Relaxed structures: SiGe

One point defect at a time was put into SiGe: Si vacancy (site 6 of 6); Si interstitial. The perfect cell has 36 atoms. Its lattice was held, and the atoms relaxed.

SiGe (Cm), relaxed in PBEsol (GPAW):
{"group": "Cm", "cell": {"a": 13.025, "b": 3.933, "c": 11.108, "beta": 115.2}, "sites": [["Ge", "2a", 0.1652, 0.5, 0.0867], ["Ge", "2a", 0.1672, 0, 0.7035], ["Ge", "2a", 0.3356, 0, 0.9161], ["Ge", "2a", 0.3362, 0.5, 0.0457], ["Ge", "2a", 0.4978, 0.5, 0.7477], ["Ge", "2a", 0.4986, 0, 0.3752], ["Si", "2a", 0.0014, 0.5, 0.8747], ["Si", "2a", 0.0024, 0, 0.2525], ["Si", "2a", 0.1662, 0, 0.2131], ["Si", "2a", 0.168, 0.5, 0.58], ["Si", "2a", 0.3305, 0.5, 0.5375], ["Si", "2a", 0.3308, 0, 0.4172]]}

SiGe (Cm), relaxed in PBE (VASP):
{"group": "Cm", "cell": {"a": 13.162, "b": 3.973, "c": 11.225, "beta": 115.21}, "sites": [["Ge", "2a", 0.165, 0.5, 0.0873], ["Ge", "2a", 0.1674, 0, 0.7026], ["Ge", "2a", 0.3361, 0, 0.9161], ["Ge", "2a", 0.3367, 0.5, 0.0465], ["Ge", "2a", 0.4974, 0.5, 0.7473], ["Ge", "2a", 0.4984, 0, 0.3753], ["Si", "2a", 0.0016, 0.5, 0.8747], ["Si", "2a", 0.0028, 0, 0.2529], ["Si", "2a", 0.1661, 0, 0.2141], ["Si", "2a", 0.1683, 0.5, 0.5793], ["Si", "2a", 0.3299, 0.5, 0.5368], ["Si", "2a", 0.3303, 0, 0.4172]]}

SiGe (Cm), relaxed in LDA (CP2K):
{"group": "Cm", "cell": {"a": 12.854, "b": 3.88, "c": 10.96, "beta": 115.21}, "sites": [["Ge", "2a", 0.1654, 0.5, 0.0861], ["Ge", "2a", 0.1672, 0, 0.7042], ["Ge", "2a", 0.3354, 0, 0.9163], ["Ge", "2a", 0.3358, 0.5, 0.0451], ["Ge", "2a", 0.4981, 0.5, 0.7483], ["Ge", "2a", 0.499, 0, 0.3751], ["Si", "2a", 0.0011, 0.5, 0.8748], ["Si", "2a", 0.0019, 0, 0.252], ["Si", "2a", 0.1662, 0, 0.2122], ["Si", "2a", 0.1677, 0.5, 0.5806], ["Si", "2a", 0.3309, 0.5, 0.5383], ["Si", "2a", 0.3313, 0, 0.417]]}

A neutral Si vacancy (site 6 of 6) in SiGe (Cm), 36-atom cell, relaxed in PBEsol (GPAW):
35
Lattice="-6.5125 -5.8999 -0.002 -6.5125 5.8999 -0.002 4.7332 0 -10.0487" pbc="T T T"
Ge -0.05 -3.92 -9.207
Ge -0.027 0 -9.211
Ge -0.05 3.92 -9.207
Si -2.405 -3.936 -8.795
Si -2.4 0 -8.766
Si -2.405 3.936 -8.795
Ge -2.961 -1.962 -7.456
Ge -9.463 0 -7.508
Ge -2.961 1.962 -7.456
Ge -5.402 -1.97 -7.054
Ge 1.127 0 -7.051
Ge -5.402 1.97 -7.054
Si 0.485 -1.943 -5.785
Si -5.903 0 -5.768
Si 0.485 1.943 -5.785
Si -8.245 0 -5.406
Si -1.841 -1.907 -5.296
Si -1.841 1.907 -5.296
Si -8.851 -1.964 -4.188
Si -8.851 1.964 -4.188
Ge -4.336 0 -3.88
Ge -4.729 -3.94 -3.756
Ge -4.729 3.94 -3.756
Si -5.279 -1.895 -2.607
Si -5.279 1.895 -2.607
Si 1.092 0 -2.538
Si -1.258 0 -2.311
Si -7.626 -1.936 -2.162
Si -7.626 1.936 -2.162
Ge -1.722 -1.954 -0.932
Ge -8.258 0 -0.861
Ge -1.722 1.954 -0.932
Ge -4.153 -1.968 -0.491
Ge -10.702 0 -0.458
Ge -4.153 1.968 -0.491

A neutral Si vacancy (site 6 of 6) in SiGe (Cm), 36-atom cell, relaxed in PBE (VASP):
35
Lattice="-6.5808 -5.96 -0.0015 -6.5808 5.96 -0.0015 4.7836 0 -10.1552" pbc="T T T"
Ge -0.056 -3.961 -9.304
Ge -0.033 0 -9.308
Ge -0.056 3.961 -9.304
Si -2.43 -3.98 -8.884
Si -2.417 0 -8.865
Si -2.43 3.98 -8.884
Ge -2.99 -1.981 -7.551
Ge -9.566 0 -7.584
Ge -2.99 1.981 -7.551
Ge -5.457 -1.981 -7.126
Ge 1.132 0 -7.121
Ge -5.457 1.981 -7.126
Si 0.505 -1.971 -5.849
Si -5.99 0 -5.831
Si 0.505 1.971 -5.849
Si -8.337 0 -5.46
Si -1.826 -2.006 -5.406
Si -1.826 2.006 -5.406
Si -8.941 -1.973 -4.228
Si -8.941 1.973 -4.228
Ge -4.456 0 -3.902
Ge -4.776 -3.975 -3.795
Ge -4.776 3.975 -3.795
Si -5.356 -1.925 -2.626
Si 1.125 0 -2.566
Si -5.356 1.925 -2.626
Si -7.708 -1.962 -2.188
Si -1.211 0 -2.242
Si -7.708 1.962 -2.188
Ge -8.327 -3.976 -0.93
Ge -8.332 0 -0.877
Ge -8.327 3.976 -0.93
Ge -4.209 -1.987 -0.499
Ge -10.804 0 -0.463
Ge -4.209 1.987 -0.499

A neutral Si vacancy (site 6 of 6) in SiGe (Cm), 36-atom cell, relaxed in LDA (CP2K):
35
Lattice="-6.427 -5.8206 -0.0017 -6.427 5.8206 -0.0017 4.6715 0 -9.9145" pbc="T T T"
Ge -0.044 -3.869 -9.086
Ge -0.023 0 -9.088
Ge -0.044 3.869 -9.086
Si -2.365 -3.884 -8.675
Si -2.363 0 -8.653
Si -2.365 3.884 -8.675
Ge -2.923 -1.934 -7.367
Ge -9.34 0 -7.414
Ge -2.923 1.934 -7.367
Ge -5.323 -1.945 -6.971
Ge 1.119 0 -6.965
Ge -5.323 1.945 -6.971
Si 0.491 -1.917 -5.717
Si -5.826 0 -5.711
Si 0.491 1.917 -5.717
Si -8.142 0 -5.341
Si -1.815 -1.88 -5.243
Si -1.815 1.88 -5.243
Si -8.74 -1.943 -4.132
Si -8.74 1.943 -4.132
Ge -4.333 0 -3.818
Ge -4.669 -3.887 -3.708
Ge -4.669 3.887 -3.708
Si -5.211 -1.88 -2.559
Si -5.211 1.88 -2.559
Si 1.092 0 -2.501
Si -1.228 0 -2.242
Si -7.534 -1.912 -2.123
Si -7.534 1.912 -2.123
Ge -1.708 -1.93 -0.906
Ge -1.708 1.93 -0.906
Ge -8.152 0 -0.845
Ge -4.099 -1.942 -0.473
Ge -4.099 1.942 -0.473
Ge -10.555 0 -0.445

A neutral Si interstitial in SiGe (Cm), 36-atom cell, relaxed in PBEsol (GPAW):
37
Lattice="-6.5125 -5.8999 -0.002 -6.5125 5.8999 -0.002 4.7332 0 -10.0487" pbc="T T T"
Ge -0.016 -3.904 -9.147
Ge -6.557 -1.913 -9.143
Ge -0.016 0.077 -9.147
Si -2.424 -3.904 -8.737
Si -2.424 0.077 -8.737
Si -2.383 3.986 -8.725
Ge -9.489 0.024 -7.451
Ge -2.99 -1.913 -7.428
Ge -2.976 2.049 -7.449
Ge -5.404 -1.913 -7.005
Ge 1.125 0.051 -6.983
Ge -5.388 2.022 -6.985
Si -5.997 -3.877 -5.776
Si 0.506 -1.913 -5.776
Si -5.997 0.05 -5.776
Si -8.299 0.068 -5.361
Si -1.786 2.005 -5.359
Si -1.784 -1.913 -5.34
Si -2.363 -3.876 -4.165
Si -2.363 0.049 -4.165
Si -2.411 3.986 -4.241
Ge -4.739 -3.879 -3.734
Ge -4.739 0.052 -3.734
Ge -4.764 3.986 -3.743
Si -5.36 -5.843 -2.526
Si -5.372 -1.913 -2.502
Si -5.36 2.016 -2.526
Si -7.741 -1.913 -2.206
Si -1.152 0.062 -2.154
Si -7.664 2.01 -2.156
Ge -8.305 0.087 -0.866
Ge -1.792 1.986 -0.864
Ge -8.086 3.986 -0.863
Ge -3.992 -1.913 -0.45
Ge -10.724 0.034 -0.438
Ge -4.212 2.039 -0.436
Si -6.489 -1.913 -0.06

A neutral Si interstitial in SiGe (Cm), 36-atom cell, relaxed in PBE (VASP):
37
Lattice="-6.5808 -5.96 -0.0015 -6.5808 5.96 -0.0015 4.7836 0 -10.1552" pbc="T T T"
Ge -0.025 -3.946 -9.247
Ge -6.633 -1.933 -9.241
Ge -0.025 0.081 -9.247
Si -2.454 -3.928 -8.836
Si -2.454 0.062 -8.836
Si -2.408 4.027 -8.814
Ge -3.035 -1.933 -7.499
Ge -9.583 0.029 -7.525
Ge -3.002 2.065 -7.523
Ge -5.481 -1.933 -7.063
Ge 1.13 0.051 -7.053
Ge -5.451 2.043 -7.054
Si -6.073 -3.921 -5.832
Si 0.507 -1.933 -5.83
Si -6.073 0.055 -5.832
Si -1.8 -1.933 -5.389
Si -8.382 0.062 -5.406
Si -1.801 2.032 -5.404
Si -8.992 -1.933 -4.262
Si -2.376 -3.918 -4.21
Si -2.376 0.052 -4.21
Ge -4.779 -3.921 -3.784
Ge -4.779 0.055 -3.784
Ge -4.8 4.027 -3.786
Si -5.423 -5.905 -2.562
Si -5.423 2.039 -2.562
Si -5.42 -1.933 -2.547
Si -7.779 -1.933 -2.203
Si -1.155 0.057 -2.185
Si -7.736 2.037 -2.187
Ge -8.391 0.09 -0.886
Ge -1.81 2.004 -0.884
Ge -8.173 4.027 -0.873
Ge -4.056 -1.933 -0.472
Ge -10.844 0.032 -0.454
Ge -4.263 2.062 -0.452
Si -6.553 -1.933 -0.03

A neutral Si interstitial in SiGe (Cm), 36-atom cell, relaxed in LDA (CP2K):
37
Lattice="-6.427 -5.8206 -0.0017 -6.427 5.8206 -0.0017 4.6715 0 -9.9145" pbc="T T T"
Ge -6.467 -1.888 -9.022
Ge -0.007 0.085 -9.02
Ge -6.434 1.96 -9.022
Si -2.386 -3.848 -8.619
Si -2.386 0.073 -8.619
Si -2.347 3.933 -8.612
Ge -2.936 -5.796 -7.358
Ge -2.936 2.021 -7.358
Ge -2.957 -1.888 -7.325
Ge -5.331 -1.888 -6.919
Ge 1.12 0.051 -6.896
Ge -5.307 1.994 -6.898
Si -5.91 -3.825 -5.704
Si 0.507 -1.888 -5.706
Si -5.91 0.05 -5.704
Si -1.761 -1.888 -5.275
Si -8.19 0.068 -5.299
Si -1.763 1.977 -5.297
Si -2.386 3.933 -4.185
Si -2.337 -3.825 -4.107
Si -2.337 0.049 -4.107
Ge -4.68 -3.83 -3.684
Ge -4.68 0.055 -3.684
Ge -4.707 3.933 -3.691
Si -5.287 -5.764 -2.485
Si -5.294 -1.888 -2.477
Si -5.287 1.989 -2.485
Si -7.644 -1.888 -2.173
Si -1.141 0.058 -2.114
Si -7.568 1.987 -2.116
Ge -8.203 0.091 -0.849
Ge -1.776 1.954 -0.847
Ge -7.997 3.933 -0.843
Ge -3.948 -1.888 -0.435
Ge -10.581 0.032 -0.424
Ge -4.154 2.013 -0.423
Si -6.408 -1.888 -0.069
